Computed properties of ThHf3Pd12 (P-3m1)

ThHf3Pd12 was derived from ThPd3 (P63/mmc) by replacing 75% of the Th by Hf in an ordered pattern.

r2SCAN: meta-GGA DFT, gave the structure
PBEsol: plane-wave DFT, relaxed for itself
MACE-MPA-0: machine-learned potential, relaxed for itself

Computing times, on virtual CPUs of a shared Intel Xeon (Granite Rapids) server
Method | k-points | One run
r2SCAN | 6×6×3 | 1.7 min on 2 CPUs
PBEsol | 6×6×3 | 2.3 min on 1 CPU
MACE-MPA-0 | n/a | under 1 s on 1 CPU
One run is the wall time to compute the 16-atom cell from scratch, at fixed geometry with those k-points, plus any analysis of its bands, orbitals and charges, which differs between methods.

The density of states is a broadened average over interpolated bands, and can be 20% or more from the value at the Fermi level itself.

data_ThHf3Pd12
_symmetry_space_group_name_H-M 'P-3m1'
_symmetry_Int_Tables_number 164
_cell_length_a 5.684
_cell_length_b 5.684
_cell_length_c 9.41
_cell_angle_alpha 90
_cell_angle_beta 90
_cell_angle_gamma 120
loop_
_atom_site_label
_atom_site_fract_x
_atom_site_fract_y
_atom_site_fract_z
Pd1 0.3425 0.1712 0.2429
Pd2 0 0.5 0
Pd3 0 0.5 0.5
Th1 0 0 0.5
Hf1 0.3333 0.6667 0.2457
Hf2 0 0 0

At 0 K, MACE-MPA-0 finds no imaginary vibration in a supercell of 64 atoms. Its r2SCAN energy of mixing from ThPd3 and HfPd3 in the P63/mmc structure is +22 meV/atom.

Property | r2SCAN | PBEsol | MACE-MPA-0
Formation energy (eV/atom) | −0.884 | −0.887 | −0.863
Volume per atom (Å³) | 16.45 | 16.10 | 16.83
Bulk modulus (GPa) | n/a | n/a | 177
Density of states within 0.4 eV of E_F (states/eV per atom) | 0.17 | 0.18 | n/a

It has no band gap in r2SCAN, and the states at the Fermi level are mainly Hf d and Pd d.